Relaxed structures: Ti2CoZn

In Ti2CoZn, every Ti atom was replaced by Zr, Nb or Ta. Each began in the structure of Ti2CoZn, and the atoms and the lattice relaxed within its symmetry.

Ti2CoZn (P4/mmm), relaxed in PBEsol (our DFT code):
{"group": "P4/mmm", "cell": {"a": 2.992, "c": 6.152}, "sites": [["Co", "1c", 0.5, 0.5, 0], ["Ti", "2g", 0, 0, 0.2311], ["Zn", "1d", 0.5, 0.5, 0.5]]}

Ti2CoZn (P4/mmm), relaxed in rMS-RPBEl (VASP):
{"group": "P4/mmm", "cell": {"a": 3.023, "c": 6.199}, "sites": [["Co", "1c", 0.5, 0.5, 0], ["Ti", "2g", 0, 0, 0.2319], ["Zn", "1d", 0.5, 0.5, 0.5]]}

Ti2CoZn (P4/mmm), relaxed in r2SCAN+rVV10 (our DFT code):
{"group": "P4/mmm", "cell": {"a": 3.005, "c": 6.155}, "sites": [["Co", "1c", 0.5, 0.5, 0], ["Ti", "2g", 0, 0, 0.2327], ["Zn", "1d", 0.5, 0.5, 0.5]]}

Ti2CoZn (P4/mmm), relaxed in HSE06 (our DFT code):
{"group": "P4/mmm", "cell": {"a": 3.001, "c": 6.205}, "sites": [["Co", "1c", 0.5, 0.5, 0], ["Ti", "2g", 0, 0, 0.2309], ["Zn", "1d", 0.5, 0.5, 0.5]]}

Zr2CoZn (P4/mmm), not the ground state, relaxed in PBEsol (our DFT code) (doubtful):
{"group": "P4/mmm", "cell": {"a": 3.219, "c": 6.423}, "sites": [["Co", "1c", 0.5, 0.5, 0], ["Zn", "1d", 0.5, 0.5, 0.5], ["Zr", "2g", 0, 0, 0.2356]]}

Zr2CoZn (P4/mmm), not the ground state, relaxed in rMS-RPBEl (VASP) (doubtful):
{"group": "P4/mmm", "cell": {"a": 3.247, "c": 6.513}, "sites": [["Co", "1c", 0.5, 0.5, 0], ["Zn", "1d", 0.5, 0.5, 0.5], ["Zr", "2g", 0, 0, 0.2354]]}

Zr2CoZn (P4/mmm), not the ground state, relaxed in r2SCAN+rVV10 (our DFT code) (doubtful):
{"group": "P4/mmm", "cell": {"a": 3.233, "c": 6.471}, "sites": [["Co", "1c", 0.5, 0.5, 0], ["Zn", "1d", 0.5, 0.5, 0.5], ["Zr", "2g", 0, 0, 0.2363]]}

Zr2CoZn (P4/mmm), not the ground state, relaxed in HSE06 (our DFT code) (doubtful):
{"group": "P4/mmm", "cell": {"a": 3.235, "c": 6.514}, "sites": [["Co", "1c", 0.5, 0.5, 0], ["Zn", "1d", 0.5, 0.5, 0.5], ["Zr", "2g", 0, 0, 0.2339]]}

Nb2CoZn (P4/mmm), relaxed in PBEsol (our DFT code):
{"group": "P4/mmm", "cell": {"a": 2.777, "c": 7.56}, "sites": [["Co", "1c", 0.5, 0.5, 0], ["Nb", "2g", 0, 0, 0.2297], ["Zn", "1d", 0.5, 0.5, 0.5]]}

Nb2CoZn (P4/mmm), relaxed in rMS-RPBEl (VASP):
{"group": "P4/mmm", "cell": {"a": 2.78, "c": 7.671}, "sites": [["Co", "1c", 0.5, 0.5, 0], ["Nb", "2g", 0, 0, 0.2292], ["Zn", "1d", 0.5, 0.5, 0.5]]}

Nb2CoZn (P4/mmm), relaxed in r2SCAN+rVV10 (our DFT code):
{"group": "P4/mmm", "cell": {"a": 2.781, "c": 7.615}, "sites": [["Co", "1c", 0.5, 0.5, 0], ["Nb", "2g", 0, 0, 0.2302], ["Zn", "1d", 0.5, 0.5, 0.5]]}

Nb2CoZn (P4/mmm), relaxed in HSE06 (our DFT code):
{"group": "P4/mmm", "cell": {"a": 2.743, "c": 7.914}, "sites": [["Co", "1c", 0.5, 0.5, 0], ["Nb", "2g", 0, 0, 0.2263], ["Zn", "1d", 0.5, 0.5, 0.5]]}

Ta2CoZn (P4/mmm), relaxed in PBEsol (our DFT code):
{"group": "P4/mmm", "cell": {"a": 2.789, "c": 7.501}, "sites": [["Co", "1c", 0.5, 0.5, 0], ["Ta", "2g", 0, 0, 0.2304], ["Zn", "1d", 0.5, 0.5, 0.5]]}

Ta2CoZn (P4/mmm), relaxed in rMS-RPBEl (VASP):
{"group": "P4/mmm", "cell": {"a": 2.785, "c": 7.607}, "sites": [["Co", "1c", 0.5, 0.5, 0], ["Ta", "2g", 0, 0, 0.2299], ["Zn", "1d", 0.5, 0.5, 0.5]]}

Ta2CoZn (P4/mmm), relaxed in r2SCAN+rVV10 (our DFT code):
{"group": "P4/mmm", "cell": {"a": 2.787, "c": 7.552}, "sites": [["Co", "1c", 0.5, 0.5, 0], ["Ta", "2g", 0, 0, 0.2311], ["Zn", "1d", 0.5, 0.5, 0.5]]}

Ta2CoZn (P4/mmm), relaxed in HSE06 (our DFT code):
{"group": "P4/mmm", "cell": {"a": 2.778, "c": 7.717}, "sites": [["Co", "1c", 0.5, 0.5, 0], ["Ta", "2g", 0, 0, 0.2293], ["Zn", "1d", 0.5, 0.5, 0.5]]}

Zr2CoZn (P4/mmm), held on the lattice of Ti2CoZn, relaxed in r2SCAN (our DFT code):
{"group": "P4/mmm", "cell": {"a": 3.013, "c": 6.178}, "sites": [["Co", "1c", 0.5, 0.5, 0], ["Zn", "1d", 0.5, 0.5, 0.5], ["Zr", "2g", 0, 0, 0.2376]]}

Zr2CoZn (P4/mmm), held on the lattice of Ti2CoZn, relaxed in PBEsol (our DFT code):
{"group": "P4/mmm", "cell": {"a": 2.992, "c": 6.152}, "sites": [["Co", "1c", 0.5, 0.5, 0], ["Zn", "1d", 0.5, 0.5, 0.5], ["Zr", "2g", 0, 0, 0.2372]]}

Zr2CoZn (P4/mmm), held on the lattice of Ti2CoZn, relaxed in rMS-RPBEl (VASP):
{"group": "P4/mmm", "cell": {"a": 3.023, "c": 6.199}, "sites": [["Co", "1c", 0.5, 0.5, 0], ["Zn", "1d", 0.5, 0.5, 0.5], ["Zr", "2g", 0, 0, 0.2374]]}

Zr2CoZn (P4/mmm), held on the lattice of Ti2CoZn, relaxed in r2SCAN+rVV10 (our DFT code):
{"group": "P4/mmm", "cell": {"a": 3.005, "c": 6.155}, "sites": [["Co", "1c", 0.5, 0.5, 0], ["Zn", "1d", 0.5, 0.5, 0.5], ["Zr", "2g", 0, 0, 0.2378]]}

Zr2CoZn (P4/mmm), held on the lattice of Ti2CoZn, relaxed in HSE06 (our DFT code):
{"group": "P4/mmm", "cell": {"a": 3.001, "c": 6.203}, "sites": [["Co", "1c", 0.5, 0.5, 0], ["Zn", "1d", 0.5, 0.5, 0.5], ["Zr", "2g", 0, 0, 0.2363]]}
